Tetragonal Ti6ReMoNi4 from first principles

Ti6ReMoNi4 was built from Ti3MoNi2 (P4/mmm) by replacing 50% of the Mo by Re in an ordered pattern.

How was it computed?
We optimised the atoms and lattice with plane-wave r2SCAN, keeping the symmetry. For comparison we relaxed it with the hybrid HSE06, PBEsol and the machine-learned potential SevenNet-l3i5.

Computing times, on virtual CPUs of a shared AMD EPYC server
Method | k-points | One run
r2SCAN | 7×7×7 | 73 s on 1 CPU
PBEsol | 7×7×7 | 42 s on 1 CPU
r2SCAN+rVV10 | 7×7×7 | 48 s on 1 CPU
HSE06 | 7×7×7 | 61 s on 12 CPUs
SevenNet-l3i5 | n/a | under 1 s on 1 CPU
One run is the wall time to compute the 12-atom cell from scratch, at fixed geometry with those k-points, plus any analysis of its bands, orbitals and charges, which differs between methods.

The properties listed below are for a state with no moment on Ni. HSE06 tends to make a metal's bands too wide and its moments too large, so a GGA is often nearer to measurement. The density of states is a broadened average over interpolated bands, and can be 20% or more from the value at the Fermi level itself.

What does the calculation predict?
Formation energy (eV/atom): r2SCAN gives −0.356, HSE06 gives −0.336, PBEsol gives −0.365, SevenNet-l3i5 gives −0.410
Volume per atom (Å³): r2SCAN gives 14.07, HSE06 gives 14.04, PBEsol gives 13.77, SevenNet-l3i5 gives 14.26
Density of states within 0.4 eV of E_F (states/eV per atom): r2SCAN gives 0.97, HSE06 gives 0.69, PBEsol gives 1.03

It has no band gap in r2SCAN, and the states at the Fermi level are mainly Ti d and Ni d. It has none in HSE06 either.

What is known of its stability?
At 0 K, r2SCAN finds it unstable, with imaginary vibration at the zone centre (down to 67i cm⁻¹).

Where are the atoms?
The crystal is tetragonal (I4/mmm). Its primitive cell in extended XYZ format, in Å:
12
Lattice="-3.1063 3.1063 0 -3.1063 -3.1063 0 3.1063 0 8.7461" pbc="T T T"
Ti 0 0 0
Ti -3.106 0 0
Ti 0 0 2.892
Ti -3.106 0 2.892
Ti 0 0 5.854
Ti -3.106 0 5.854
Ni -1.553 -1.553 1.361
Ni -1.553 1.553 1.342
Ni -1.553 -1.553 7.385
Ni -1.553 1.553 7.405
Re -1.553 -1.553 4.373
Mo -1.553 1.553 4.373